Relaxed structures: Cd2ZnSeTe2

Biaxial strain was applied to Cd2ZnSeTe2 in the (0001) plane. Positive strain is tensile. Indices refer to the conventional cell of the ordered crystal (P3m1). The atoms and the rest of the lattice relaxed, so that the only stress is the imposed one.

Cd2ZnSeTe2 (P3m1), relaxed in PBEsol (VASP):
{"group": "P3m1", "cell": {"a": 4.394, "c": 10.796}, "sites": [["Cd", "1b", "1/3", "2/3", 0.6619], ["Cd", "1c", "2/3", "1/3", 0.3419], ["Se", "1c", "2/3", "1/3", 0.5852], ["Te", "1a", 0, 0, 0.2408], ["Te", "1b", "1/3", "2/3", 0.9225], ["Zn", "1a", 0, 0, 0.9977]]}

Cd2ZnSeTe2 (P3m1), relaxed in r2SCAN (GPAW):
{"group": "P3m1", "cell": {"a": 4.419, "c": 10.865}, "sites": [["Cd", "1b", "1/3", "2/3", 0.662], ["Cd", "1c", "2/3", "1/3", 0.3416], ["Se", "1c", "2/3", "1/3", 0.5848], ["Te", "1a", 0, 0, 0.2408], ["Te", "1b", "1/3", "2/3", 0.9225], ["Zn", "1a", 0, 0, 0.9983]]}

Cd2ZnSeTe2 (P3m1), relaxed in PBE (SIESTA):
{"group": "P3m1", "cell": {"a": 4.493, "c": 11.041}, "sites": [["Cd", "1b", "1/3", "2/3", 0.6606], ["Cd", "1c", "2/3", "1/3", 0.3428], ["Se", "1c", "2/3", "1/3", 0.5855], ["Te", "1a", 0, 0, 0.2423], ["Te", "1b", "1/3", "2/3", 0.921], ["Zn", "1a", 0, 0, 0.9978]]}

Cd2ZnSeTe2 (P3m1), -0.75% biaxial strain in the (0001) plane, relaxed in PBEsol (VASP):
{"group": "P3m1", "cell": {"a": 4.361, "c": 10.86}, "sites": [["Cd", "1b", "1/3", "2/3", 0.663], ["Cd", "1c", "2/3", "1/3", 0.3428], ["Se", "1c", "2/3", "1/3", 0.5844], ["Te", "1a", 0, 0, 0.2397], ["Te", "1b", "1/3", "2/3", 0.9218], ["Zn", "1a", 0, 0, 0.9983]]}

Cd2ZnSeTe2 (P3m1), -0.75% biaxial strain in the (0001) plane, relaxed in PBE (SIESTA):
{"group": "P3m1", "cell": {"a": 4.459, "c": 11.108}, "sites": [["Cd", "1b", "1/3", "2/3", 0.6616], ["Cd", "1c", "2/3", "1/3", 0.3437], ["Se", "1c", "2/3", "1/3", 0.5847], ["Te", "1a", 0, 0, 0.2413], ["Te", "1b", "1/3", "2/3", 0.9203], ["Zn", "1a", 0, 0, 0.9984]]}

Cd2ZnSeTe2 (P3m1), +0.75% biaxial strain in the (0001) plane, relaxed in PBEsol (VASP):
{"group": "P3m1", "cell": {"a": 4.426, "c": 10.733}, "sites": [["Cd", "1b", "1/3", "2/3", 0.6608], ["Cd", "1c", "2/3", "1/3", 0.341], ["Se", "1c", "2/3", "1/3", 0.586], ["Te", "1a", 0, 0, 0.2419], ["Te", "1b", "1/3", "2/3", 0.9231], ["Zn", "1a", 0, 0, 0.9972]]}

Cd2ZnSeTe2 (P3m1), +0.75% biaxial strain in the (0001) plane, relaxed in PBE (SIESTA):
{"group": "P3m1", "cell": {"a": 4.526, "c": 10.974}, "sites": [["Cd", "1b", "1/3", "2/3", 0.6597], ["Cd", "1c", "2/3", "1/3", 0.3418], ["Se", "1c", "2/3", "1/3", 0.5862], ["Te", "1a", 0, 0, 0.2433], ["Te", "1b", "1/3", "2/3", 0.9218], ["Zn", "1a", 0, 0, 0.9972]]}

Cd2ZnSeTe2 (P3m1), +1.5% biaxial strain in the (0001) plane, relaxed in PBEsol (VASP):
{"group": "P3m1", "cell": {"a": 4.459, "c": 10.672}, "sites": [["Cd", "1b", "1/3", "2/3", 0.6598], ["Cd", "1c", "2/3", "1/3", 0.3401], ["Se", "1c", "2/3", "1/3", 0.5868], ["Te", "1a", 0, 0, 0.2429], ["Te", "1b", "1/3", "2/3", 0.9238], ["Zn", "1a", 0, 0, 0.9967]]}

Cd2ZnSeTe2 (P3m1), +1.5% biaxial strain in the (0001) plane, relaxed in r2SCAN (GPAW):
{"group": "P3m1", "cell": {"a": 4.485, "c": 10.746}, "sites": [["Cd", "1b", "1/3", "2/3", 0.6599], ["Cd", "1c", "2/3", "1/3", 0.3398], ["Se", "1c", "2/3", "1/3", 0.5863], ["Te", "1a", 0, 0, 0.2429], ["Te", "1b", "1/3", "2/3", 0.9237], ["Zn", "1a", 0, 0, 0.9974]]}

Cd2ZnSeTe2 (P3m1), +1.5% biaxial strain in the (0001) plane, relaxed in PBE (SIESTA):
{"group": "P3m1", "cell": {"a": 4.56, "c": 10.908}, "sites": [["Cd", "1b", "1/3", "2/3", 0.6587], ["Cd", "1c", "2/3", "1/3", 0.3409], ["Se", "1c", "2/3", "1/3", 0.587], ["Te", "1a", 0, 0, 0.2442], ["Te", "1b", "1/3", "2/3", 0.9226], ["Zn", "1a", 0, 0, 0.9966]]}

Cd2ZnSeTe2 (P3m1), +1.5% biaxial strain in the (0001) plane, other dimensions held, relaxed in PBEsol (VASP):
{"group": "P3m1", "cell": {"a": 4.459, "c": 10.796}, "sites": [["Cd", "1b", "1/3", "2/3", 0.6607], ["Cd", "1c", "2/3", "1/3", 0.3406], ["Se", "1c", "2/3", "1/3", 0.5857], ["Te", "1a", 0, 0, 0.2423], ["Te", "1b", "1/3", "2/3", 0.9231], ["Zn", "1a", 0, 0, 0.9976]]}

Cd2ZnSeTe2 (P3m1), +1.5% biaxial strain in the (0001) plane, other dimensions held, relaxed in PBE (SIESTA):
{"group": "P3m1", "cell": {"a": 4.56, "c": 11.042}, "sites": [["Cd", "1b", "1/3", "2/3", 0.6596], ["Cd", "1c", "2/3", "1/3", 0.3418], ["Se", "1c", "2/3", "1/3", 0.5861], ["Te", "1a", 0, 0, 0.2434], ["Te", "1b", "1/3", "2/3", 0.9218], ["Zn", "1a", 0, 0, 0.9973]]}
